Relaxed structures: LaNbO4

Biaxial strain was applied to LaNbO4 in the (001) plane. Positive strain is tensile. The atoms and the rest of the lattice relaxed, so that the only stress is the imposed one.

LaNbO4 (I41/a), -3% biaxial strain in the (001) plane, relaxed in PBEsol (Quantum ESPRESSO):
{"group": "I4_1/a", "origin": 2, "cell": {"a": 5.212, "c": 11.85}, "sites": [["La", "4b", 0, 0.25, 0.625], ["Nb", "4a", 0, 0.25, 0.125], ["O", "16f", 0.1658, 0.496, 0.2117]]}

LaNbO4 (I41/a), -1.5% biaxial strain in the (001) plane, relaxed in PBEsol (Quantum ESPRESSO):
{"group": "I4_1/a", "origin": 2, "cell": {"a": 5.292, "c": 11.67}, "sites": [["La", "4b", 0, 0.25, 0.625], ["Nb", "4a", 0, 0.25, 0.125], ["O", "16f", 0.1655, 0.4944, 0.2119]]}

LaNbO4 (I41/a), +1.5% biaxial strain in the (001) plane, relaxed in PBEsol (Quantum ESPRESSO):
{"group": "I4_1/a", "origin": 2, "cell": {"a": 5.453, "c": 11.361}, "sites": [["La", "4b", 0, 0.25, 0.625], ["Nb", "4a", 0, 0.25, 0.125], ["O", "16f", 0.1614, 0.4921, 0.2124]]}

LaNbO4 (I41/a), +3% biaxial strain in the (001) plane, relaxed in PBEsol (Quantum ESPRESSO):
{"group": "I4_1/a", "origin": 2, "cell": {"a": 5.534, "c": 11.228}, "sites": [["La", "4b", 0, 0.25, 0.625], ["Nb", "4a", 0, 0.25, 0.125], ["O", "16f", 0.1575, 0.4913, 0.2129]]}

LaNbO4 (I41/a), +3% biaxial strain in the (001) plane, other dimensions held, relaxed in PBEsol (Quantum ESPRESSO):
{"group": "I4_1/a", "origin": 2, "cell": {"a": 5.534, "c": 11.507}, "sites": [["La", "4b", 0, 0.25, 0.625], ["Nb", "4a", 0, 0.25, 0.125], ["O", "16f", 0.1534, 0.4941, 0.2109]]}
